Relaxed structures: KYTi2O6

Hydrostatic pressure was applied to KYTi2O6. The atoms and the lattice relaxed at each pressure.

KYTi2O6 (P4/mmm), at 1.5 GPa, relaxed in PBE (VASP):
{"group": "P4/mmm", "cell": {"a": 3.889, "c": 7.751}, "sites": [["K", "1c", 0.5, 0.5, 0], ["O", "1a", 0, 0, 0], ["O", "1b", 0, 0, 0.5], ["O", "4i", 0, 0.5, 0.2807], ["Ti", "2g", 0, 0, 0.2488], ["Y", "1d", 0.5, 0.5, 0.5]]}

KYTi2O6 (P4/mmm), at 3 GPa, relaxed in PBE (VASP):
{"group": "P4/mmm", "cell": {"a": 3.877, "c": 7.734}, "sites": [["K", "1c", 0.5, 0.5, 0], ["O", "1a", 0, 0, 0], ["O", "1b", 0, 0, 0.5], ["O", "4i", 0, 0.5, 0.2805], ["Ti", "2g", 0, 0, 0.2485], ["Y", "1d", 0.5, 0.5, 0.5]]}

KYTi2O6 (P4/mmm), at 6 GPa, relaxed in PBE (VASP):
{"group": "P4/mmm", "cell": {"a": 3.855, "c": 7.702}, "sites": [["K", "1c", 0.5, 0.5, 0], ["O", "1a", 0, 0, 0], ["O", "1b", 0, 0, 0.5], ["O", "4i", 0, 0.5, 0.2802], ["Ti", "2g", 0, 0, 0.2481], ["Y", "1d", 0.5, 0.5, 0.5]]}
